Relaxed structures: MgCuVO4

In MgCuVO4, one V atom in 4 was replaced by Zr, Hf or Ta. All runs used one cell of 28 atoms, in which the atoms and the lattice relaxed.

MgCuVO4 (Cmcm), relaxed in r2SCAN:
{"group": "Cmcm", "cell": {"a": 5.7, "b": 8.626, "c": 6.244}, "sites": [["Cu", "4c", 0, 0.3365, 0.25], ["Mg", "4a", 0, 0, 0], ["O", "8f", 0, 0.2411, 0.53], ["O", "8g", 0.2479, 0.0232, 0.25], ["V", "4c", 0, 0.3564, 0.75]]}

MgCuVO4 (Cmcm), relaxed in HISS:
{"group": "Cmcm", "cell": {"a": 5.655, "b": 8.661, "c": 6.272}, "sites": [["Cu", "4c", 0, 0.3303, 0.75], ["Mg", "4a", 0, 0, 0], ["O", "8f", 0, 0.2394, 0.0373], ["O", "8g", 0.2495, 0.4714, 0.25], ["V", "4c", 0, 0.354, 0.25]]}

Zr substituting for V in MgCuVO4 (Cmcm), 1 in 4, spin-polarized, relaxed in r2SCAN:
{"group": "Imm2", "cell": {"a": 5.749, "b": 12.766, "c": 8.69}, "sites": [["Cu", "2a", 0, 0, 0.3178], ["Cu", "2b", 0, 0.5, 0.3182], ["Cu", "4d", 0, 0.2523, 0.6854], ["Mg", "4d", 0, 0.1284, 0.0035], ["Mg", "4d", 0, 0.3803, 0.9927], ["O", "4c", 0.2353, 0.5, 0.9999], ["O", "4c", 0.2481, 0, 0.0209], ["O", "4d", 0, 0.1218, 0.7773], ["O", "4d", 0, 0.1424, 0.2431], ["O", "4d", 0, 0.3591, 0.2473], ["O", "4d", 0, 0.3919, 0.7482], ["O", "8e", 0.2456, 0.246, 0.4812], ["V", "2b", 0, 0.5, 0.6352], ["V", "4d", 0, 0.2497, 0.3604], ["Zr", "2a", 0, 0, 0.6464]]}

Zr substituting for V in MgCuVO4 (Cmcm), 1 in 4, spin-polarized, relaxed in PBEsol:
{"group": "Imm2", "cell": {"a": 5.745, "b": 12.721, "c": 8.65}, "sites": [["Cu", "2a", 0, 0, 0.322], ["Cu", "2b", 0, 0.5, 0.3214], ["Cu", "4d", 0, 0.2522, 0.678], ["Mg", "4d", 0, 0.1283, 0.0039], ["Mg", "4d", 0, 0.3797, 0.9925], ["O", "4c", 0.2355, 0.5, 0.9997], ["O", "4c", 0.2477, 0, 0.0184], ["O", "4d", 0, 0.123, 0.7762], ["O", "4d", 0, 0.1414, 0.245], ["O", "4d", 0, 0.3598, 0.2492], ["O", "4d", 0, 0.3911, 0.747], ["O", "8e", 0.2469, 0.2462, 0.483], ["V", "2b", 0, 0.5, 0.6341], ["V", "4d", 0, 0.2496, 0.3619], ["Zr", "2a", 0, 0, 0.647]]}

Hf substituting for V in MgCuVO4 (Cmcm), 1 in 4, spin-polarized, relaxed in r2SCAN:
{"group": "Imm2", "cell": {"a": 5.747, "b": 12.765, "c": 8.675}, "sites": [["Cu", "2a", 0, 0, 0.3165], ["Cu", "2b", 0, 0.5, 0.3173], ["Cu", "4d", 0, 0.2523, 0.6863], ["Hf", "2a", 0, 0, 0.6451], ["Mg", "4d", 0, 0.1282, 0.0025], ["Mg", "4d", 0, 0.3802, 0.9939], ["O", "4c", 0.2356, 0.5, 0.0019], ["O", "4c", 0.2482, 0, 0.021], ["O", "4d", 0, 0.1208, 0.7758], ["O", "4d", 0, 0.1423, 0.2428], ["O", "4d", 0, 0.3589, 0.2472], ["O", "4d", 0, 0.3919, 0.7489], ["O", "8e", 0.246, 0.2462, 0.4811], ["V", "2b", 0, 0.5, 0.6355], ["V", "4d", 0, 0.2496, 0.3604]]}

Hf substituting for V in MgCuVO4 (Cmcm), 1 in 4, spin-polarized, relaxed in PBEsol:
{"group": "Imm2", "cell": {"a": 5.743, "b": 12.723, "c": 8.637}, "sites": [["Cu", "2a", 0, 0, 0.32], ["Cu", "2b", 0, 0.5, 0.3208], ["Cu", "4d", 0, 0.2522, 0.6791], ["Hf", "2a", 0, 0, 0.6455], ["Mg", "4d", 0, 0.1281, 0.0029], ["Mg", "4d", 0, 0.3796, 0.9936], ["O", "4c", 0.2356, 0.5, 0.0012], ["O", "4c", 0.2479, 0, 0.0186], ["O", "4d", 0, 0.1221, 0.7749], ["O", "4d", 0, 0.1414, 0.2447], ["O", "4d", 0, 0.3596, 0.2491], ["O", "4d", 0, 0.3912, 0.7477], ["O", "8e", 0.2472, 0.2463, 0.4829], ["V", "2b", 0, 0.5, 0.6345], ["V", "4d", 0, 0.2495, 0.3619]]}

Ta substituting for V in MgCuVO4 (Cmcm), 1 in 4, relaxed in r2SCAN:
{"group": "Imm2", "cell": {"a": 5.75, "b": 12.537, "c": 8.712}, "sites": [["Cu", "2a", 0, 0, 0.3147], ["Cu", "2b", 0, 0.5, 0.3395], ["Cu", "4d", 0, 0.2529, 0.6555], ["Mg", "4d", 0, 0.1271, 0.0034], ["Mg", "4d", 0, 0.3753, 0.9966], ["O", "4c", 0.2389, 0.5, 0.017], ["O", "4c", 0.2483, 0, 0.0256], ["O", "4d", 0, 0.1179, 0.7714], ["O", "4d", 0, 0.1424, 0.2425], ["O", "4d", 0, 0.3612, 0.2429], ["O", "4d", 0, 0.3904, 0.7582], ["O", "8e", 0.2493, 0.2513, 0.978], ["Ta", "2a", 0, 0, 0.6472], ["V", "2b", 0, 0.5, 0.6443], ["V", "4d", 0, 0.2516, 0.3581]]}

Ta substituting for V in MgCuVO4 (Cmcm), 1 in 4, relaxed in PBEsol:
{"group": "Imm2", "cell": {"a": 5.754, "b": 12.465, "c": 8.689}, "sites": [["Cu", "2a", 0, 0, 0.3215], ["Cu", "2b", 0, 0.5, 0.3447], ["Cu", "4d", 0, 0.2523, 0.65], ["Mg", "4d", 0, 0.1267, 0.0041], ["Mg", "4d", 0, 0.375, 0.9963], ["O", "4c", 0.2387, 0.5, 0.0157], ["O", "4c", 0.2479, 0, 0.0244], ["O", "4d", 0, 0.1193, 0.7706], ["O", "4d", 0, 0.1414, 0.2441], ["O", "4d", 0, 0.3625, 0.2434], ["O", "4d", 0, 0.389, 0.7567], ["O", "8e", 0.2486, 0.2509, 0.9788], ["Ta", "2a", 0, 0, 0.6467], ["V", "2b", 0, 0.5, 0.6436], ["V", "4d", 0, 0.252, 0.3587]]}

Ta substituting for V in MgCuVO4 (Cmcm), 1 in 4, relaxed in HISS:
{"group": "Imm2", "cell": {"a": 5.712, "b": 12.601, "c": 8.744}, "sites": [["Cu", "2a", 0, 0, 0.317], ["Cu", "2b", 0, 0.5, 0.3333], ["Cu", "4d", 0, 0.2517, 0.6658], ["Mg", "4d", 0, 0.1272, 0.0033], ["Mg", "4d", 0, 0.3758, 0.9955], ["O", "4c", 0.2391, 0.5, 0.0204], ["O", "4c", 0.2487, 0.5, 0.5298], ["O", "4d", 0, 0.1151, 0.774], ["O", "4d", 0, 0.1454, 0.2398], ["O", "4d", 0, 0.3574, 0.2418], ["O", "4d", 0, 0.3941, 0.7583], ["O", "8e", 0.2464, 0.248, 0.472], ["Ta", "2a", 0, 0, 0.6491], ["V", "2b", 0, 0.5, 0.6452], ["V", "4d", 0, 0.2507, 0.3551]]}
